Monoclinic In3Li5O4 from first principles

This crystal was modelled from In3Cu5O4 (P2; itself made from Cu2O by substitution) by replacing Cu by Li.

Method
Structure relaxed by r2SCAN in our DFT code. Relaxed separately: PBE (our DFT code) and the machine-learned potential SevenNet-l3i5.

Computing times, on virtual CPUs of a shared Intel Xeon (Granite Rapids) server
Method | k-points | One run
r2SCAN (our DFT code) | 8×5×6 | 2.3 min on 2 CPUs
r2SCAN (VASP) | 8×5×6 | not given
PBE (our DFT code) | 8×5×6 | 2.6 min on 1 CPU
r2SCAN (our DFT code, second run) | 8×5×6 | 96 s on 1 CPU
HSE06 (our DFT code) | 4×3×3 | 3.3 min on 2 CPUs
SevenNet-l3i5 | n/a | under 1 s on 1 CPU
One run is the wall time to compute the 12-atom cell from scratch, at fixed geometry with those k-points, plus any analysis of its bands, orbitals and charges, which differs between methods.

An atom moved by 1.1 Å as the cell relaxed, so its bonds may not be those that it was built with. The cell's proportions changed by 38% as it relaxed. A machine-learned potential finds that this structure, once disturbed, distorts and gains at least 57 meV per atom. The density of states is a broadened average over interpolated bands, and can be 20% or more from the value at the Fermi level itself.

Structure
The crystal is monoclinic (P2). Its primitive cell in extended XYZ format, in Å:
12
Lattice="-4.8018 0 0.217 0 -7.3573 0 -0.1742 0 5.3135" pbc="T T T"
O -0.912 -1.247 3.994
O -4.064 -1.247 1.537
O -1.217 -3.352 1.32
O -3.759 -3.352 4.211
Li -2.478 -2.112 4.105
Li -0.087 -0.335 2.657
Li 0 -2.637 0
Li -2.498 -2.112 1.426
Li -0.087 -2.621 2.657
In -3.349 -5.313 3.947
In 0 -7.147 0
In -1.627 -5.313 1.583

Properties
Method | Formation energy (eV/atom) | Volume per atom (Å³) | Density of states within 0.4 eV of E_F (states/eV per atom)
r2SCAN | −1.409 | 15.62 | 0.12
PBE | −1.295 | 16.31 | 0.13
SevenNet-l3i5 | −1.313 | 16.69 | n/a

It has no band gap in r2SCAN, and the states at the Fermi level are mainly In p and O p.

Stability
At 0 K, SevenNet-l3i5 finds it unstable, with imaginary vibration at the zone centre (down to 206i cm⁻¹).